Ti2TaSe2Te4 (P3m1)

Ti2TaSe2Te4 was built from W2MoSe2Te4 (P3m1) by replacing W by Ti, then replacing Mo by Ta.

How was it computed?
r2SCAN+rVV10: meta-GGA DFT (our DFT code), gave the structure
HSE06: hybrid DFT (VASP), at the r2SCAN+rVV10 geometry
rVV10: plane-wave DFT (our DFT code), relaxed for itself
LDA: plane-wave DFT (Quantum ESPRESSO), at the r2SCAN+rVV10 geometry

Computing times, on virtual CPUs of a shared AMD EPYC server
Method | k-points | One run
r2SCAN+rVV10 (our DFT code) | 10×10×2 | 71 s on 1 CPU
rVV10 (our DFT code) | 10×10×2 | 46 s on 1 CPU
LDA (Quantum ESPRESSO) | 10×10×2 | not given
r2SCAN+rVV10 (our DFT code, second run) | 10×10×2 | 62 s on 1 CPU
r2SCAN-L (VASP) | 10×10×2 | not given
HSE06 (VASP) | 10×10×2 | not given
One run is the wall time to compute the 9-atom cell from scratch, at fixed geometry with those k-points, plus any analysis of its bands, orbitals and charges, which differs between methods. HSE06 (VASP) takes its exact exchange from every second k-point along each axis.

HSE06 tends to make a metal's bands too wide and its moments too large, so a GGA is often nearer to measurement. The density of states is a broadened average over interpolated bands, and can be 20% or more from the value at the Fermi level itself.

Where are the atoms?
data_Ti2TaSe2Te4
_symmetry_space_group_name_H-M 'P3m1'
_symmetry_Int_Tables_number 156
_cell_length_a 3.638
_cell_length_b 3.638
_cell_length_c 20.89
_cell_angle_alpha 90
_cell_angle_beta 90
_cell_angle_gamma 120
loop_
_atom_site_label
_atom_site_fract_x
_atom_site_fract_y
_atom_site_fract_z
Se1 0.3333 0.6667 0.2734
Se2 0.3333 0.6667 0.423
Ta1 0.3333 0.6667 0.6653
Te1 0 0 0.5778
Te2 0 0 0.7531
Te3 0.3333 0.6667 0.0901
Te4 0.3333 0.6667 0.9185
Ti1 0 0 0.0045
Ti2 0 0 0.3478

What does the calculation predict?
Property | Method and value
Formation energy (eV/atom) | r2SCAN+rVV10 gives −0.734, rVV10 gives −0.551
Volume per atom (Å³) | r2SCAN+rVV10 gives 26.61, rVV10 gives 27.02
Density of states at E_F (states/eV per atom) | r2SCAN+rVV10 gives 0.63, HSE06 gives 0.38, rVV10 gives 0.81, LDA gives 0.81

It has no band gap in r2SCAN+rVV10, and the states at the Fermi level are mainly Ti d and Ta d. It has none in HSE06 either.